Crystal record: Zr4Cu3In (P4/mmm)

Zr4Cu3In was modelled from Zr4Au3In (P4/mmm) by replacing Au by Cu.

How was it computed?
The geometry is from PBEsol (our DFT code, 420 eV cutoff) under symmetry constraints. Values from the machine-learned potential SevenNet-0 and r2SCAN (our DFT code) follow a separate relaxation.

Computing times, on virtual CPUs of a shared AMD EPYC server
Method | k-points | One run
PBEsol (our DFT code) | 9×9×5 | 37 s on 1 CPU
r2SCAN (our DFT code) | 9×9×5 | 58 s on 1 CPU
SevenNet-0 | n/a | under 1 s on 1 CPU
One run is the wall time to compute the 8-atom cell from scratch, at fixed geometry with those k-points, plus any analysis of its bands, orbitals and charges, which differs between methods.

PBEsol: This metal's shear constants change too much with the k-mesh or smearing to give. The density of states is a broadened average over interpolated bands, and can be 20% or more from the value at the Fermi level itself.

Where are the atoms?
data_Zr4Cu3In
_symmetry_space_group_name_H-M 'P4/mmm'
_symmetry_Int_Tables_number 123
_cell_length_a 4.219
_cell_length_b 4.219
_cell_length_c 7.974
_cell_angle_alpha 90
_cell_angle_beta 90
_cell_angle_gamma 90
loop_
_atom_site_label
_atom_site_fract_x
_atom_site_fract_y
_atom_site_fract_z
Zr1 0 0.5 0.2327
In1 0.5 0.5 0.5
Cu1 0 0 0
Cu2 0 0 0.5
Cu3 0.5 0.5 0

What is known of its stability?
At 0 K, PBEsol in the program VASP finds no imaginary vibration at the zone centre, though SevenNet-0 finds it unstable, with imaginary vibration in a supercell of 32 atoms (down to 55i cm⁻¹).

What does the calculation predict?
Formation energy (eV/atom): PBEsol gives −0.148, SevenNet-0 gives −0.116, r2SCAN gives −0.134
Volume per atom (Å³): PBEsol gives 17.74, SevenNet-0 gives 18.94, r2SCAN gives 18.33
Bulk modulus (GPa): PBEsol gives 116, SevenNet-0 gives 116
Density of states at E_F (states/eV per atom): PBEsol gives 0.97, r2SCAN gives 1.04
Highest phonon at Γ (cm⁻¹): PBEsol gives 220, SevenNet-0 gives 176

It has no band gap in PBEsol, and the states at the Fermi level are mainly Zr d. The hybrid HSE06 in our DFT code has no result, as it relaxes the crystal to another structure.